Relaxed structures: Co4Ga3Al

In Co4Ga3Al, one Co atom in 16 (next to 4 Al and 4 Ga) was replaced by Ni or Cu. All runs used one cell of 32 atoms, in which the atoms and the lattice relaxed.

Cu substituting for Co (next to 4 Al and 4 Ga) in Co4Ga3Al (P4/mmm), 1 in 16, spin-polarized, relaxed in PBEsol:
{"group": "I4mm", "cell": {"a": 5.677, "c": 22.837}, "sites": [["Al", "8c", 0.2461, 0.2461, 0.751], ["Co", "2a", 0, 0, 0.0623], ["Co", "2a", 0, 0, 0.3126], ["Co", "2a", 0, 0, 0.4382], ["Co", "2a", 0, 0, 0.561], ["Co", "2a", 0, 0, 0.6872], ["Co", "2a", 0, 0, 0.814], ["Co", "2a", 0, 0, 0.9363], ["Co", "4b", 0, 0.5, 0.0626], ["Co", "4b", 0, 0.5, 0.1874], ["Co", "4b", 0, 0.5, 0.3125], ["Co", "4b", 0, 0.5, 0.4372], ["Cu", "2a", 0, 0, 0.1886], ["Ga", "8c", 0.2475, 0.2475, 0.6247], ["Ga", "8c", 0.2487, 0.2487, 0.3746], ["Ga", "8c", 0.2487, 0.2487, 0.9997]]}
